Relaxed structures: Si3C

A uniaxial stress strained Si3C along [1-100]. Positive strain is tensile. The atoms and the rest of the lattice relaxed, so that the only stress is the imposed one.

Si3C (R3m), -1.5% uniaxial strain along [1-100], relaxed in PBE (VASP):
{"group": "Cm", "cell": {"a": 5.813, "b": 3.408, "c": 6.229, "beta": 107.86}, "sites": [["C", "2a", 0.2512, 0.5, 0.2526], ["Si", "2a", 0.2552, 0, 0.7626], ["Si", "2a", 0.3571, 0.5, 0.5759], ["Si", "2a", 0.3865, 0, 0.159]]}

Si3C (R3m), -3% uniaxial strain along [1-100], relaxed in PBE (VASP):
{"group": "Cm", "cell": {"a": 5.724, "b": 3.386, "c": 6.267, "beta": 107.37}, "sites": [["C", "2a", 0.2514, 0.5, 0.2523], ["Si", "2a", 0.2574, 0, 0.766], ["Si", "2a", 0.3548, 0.5, 0.5725], ["Si", "2a", 0.3864, 0, 0.1592]]}

Si3C (R3m), -4.5% uniaxial strain along [1-100], relaxed in PBE (VASP):
{"group": "Cm", "cell": {"a": 5.635, "b": 3.385, "c": 6.279, "beta": 106.9}, "sites": [["C", "2a", 0.2518, 0.5, 0.2523], ["Si", "2a", 0.259, 0, 0.7676], ["Si", "2a", 0.3531, 0.5, 0.5708], ["Si", "2a", 0.386, 0, 0.1593]]}

Si3C (R3m), -4.5% uniaxial strain along [1-100], other dimensions held, relaxed in PBE (VASP):
{"group": "Cm", "cell": {"a": 5.635, "b": 3.407, "c": 6.194, "beta": 107.65}, "sites": [["C", "2a", 0.2511, 0.5, 0.2511], ["Si", "2a", 0.261, 0, 0.7664], ["Si", "2a", 0.3532, 0.5, 0.5725], ["Si", "2a", 0.3848, 0, 0.16]]}
